Relaxed structures: Ga2AlAs3

In strained Ga2AlAs3, one As atom in 15 (next to 1 Al and 3 Ga) was replaced by Ge, Se or Bi. All runs used one cell of 30 atoms, in which the atoms and the lattice normal to the strained plane relaxed.

Ge substituting for As (next to 1 Al and 3 Ga) in Ga2AlAs3 (Cm), under -1% of biaxial strain in the (001) plane, 1 in 15, relaxed in PBEsol (GPAW):
30
Lattice="5.9523 -5.9645 -2.8946 5.9543 5.9645 2.8984 0.0019 -7.9364 5.7599" pbc="T T T"
As 5.969 -3.972 -1.467
Ga 3.982 -3.978 -0.022
Ga 7.938 -4.006 0.014
Al 0.006 -0.01 0.015
Ga 3.964 -0.01 0.014
As 3.975 -5.961 1.433
Ge 7.923 -5.967 1.442
As 3.972 -2.009 1.441
As 7.935 -1.985 1.432
As 3.963 1.991 1.439
As 7.934 1.995 1.452
Al 5.964 -9.912 2.874
Ga 1.987 -5.959 2.872
Al 5.954 -5.944 2.894
Ga 9.879 -5.946 2.861
Al 5.956 -1.974 2.886
Ga 9.922 -1.981 2.876
Ga 1.988 -1.94 2.898
Al 5.943 1.983 2.89
As 1.986 -7.947 4.319
As 5.953 -7.939 4.329
As 9.937 -7.93 4.331
As 1.987 -3.971 4.313
As 5.946 -3.958 4.331
As 9.943 -3.966 4.327
As 5.95 0.004 4.337
As 5.962 3.958 4.332
Ga 7.947 -7.925 5.762
Ga 7.949 -3.96 5.754
Ga 3.959 -3.945 5.772

Se substituting for As (next to 1 Al and 3 Ga) in Ga2AlAs3 (Cm), under -1% of biaxial strain in the (001) plane, 1 in 15, relaxed in PBEsol (GPAW):
30
Lattice="5.9514 -5.9685 -2.915 5.9552 5.9685 2.9228 0.0038 -7.9284 5.7777" pbc="T T T"
As 5.928 -3.99 -1.468
Ga 7.93 -3.882 -0.073
Ga 3.955 -3.962 -0.001
Ga 7.935 0.004 0.016
As 3.987 -5.955 1.431
Se 7.939 -5.954 1.438
As 3.989 -1.967 1.441
As 11.886 -1.976 1.437
As 7.925 -1.982 1.472
As 3.99 1.979 1.458
As 7.928 1.984 1.475
Ga 1.98 -2.051 2.829
Al 5.953 -9.925 2.881
Al 5.927 -5.952 2.914
Ga 1.995 -5.942 2.88
Al 5.945 -1.985 2.913
Ga 9.92 -1.974 2.905
Al 5.956 2.001 2.921
Ga 10 -5.947 2.962
As 9.923 -7.961 4.344
As 1.978 -7.928 4.324
As 5.969 -7.945 4.322
As 5.968 -3.971 4.338
As 5.958 0.007 4.342
As 1.98 -3.965 4.353
As 9.924 -3.946 4.364
Al 0.007 -7.921 5.767
Ga 3.966 -7.916 5.756
Ga 3.977 -3.963 5.783
Ga 7.938 -3.957 5.812

Bi substituting for As (next to 1 Al and 3 Ga) in Ga2AlAs3 (Cm), under -1% of biaxial strain in the (001) plane, 1 in 15, relaxed in PBEsol (GPAW):
30
Lattice="5.9541 -5.9604 -2.9201 5.9526 5.9604 2.917 -0.0015 -7.9446 5.8316" pbc="T T T"
As 5.945 -3.958 -1.523
Ga 7.942 -3.833 -0.11
Ga 3.998 -3.981 -0.025
Al 0.026 -0.026 0.015
Ga 3.939 -0.026 0.013
As 3.95 -5.962 1.444
As 3.991 -2.024 1.441
As 7.93 -1.934 1.446
As 3.986 2.004 1.406
Bi 7.924 -5.961 1.455
As 7.933 2.012 1.481
Ga 1.986 -2.142 2.828
Al 5.952 -9.895 2.913
Ga 1.989 -5.99 2.904
Al 5.956 -1.982 2.912
Ga 9.914 -1.986 2.901
Al 5.928 1.972 2.905
Al 5.798 -5.96 3.038
Ga 10.049 -5.958 3.014
As 1.978 -7.966 4.364
As 5.937 -7.96 4.425
As 9.941 -7.956 4.424
As 1.98 -4.028 4.381
As 5.946 -3.934 4.39
As 9.938 -3.936 4.391
As 5.977 -0.003 4.368
As 5.933 3.938 4.35
Ga 7.943 -3.981 5.831
Ga 3.972 -3.933 5.828
Ga 7.941 -7.889 5.851
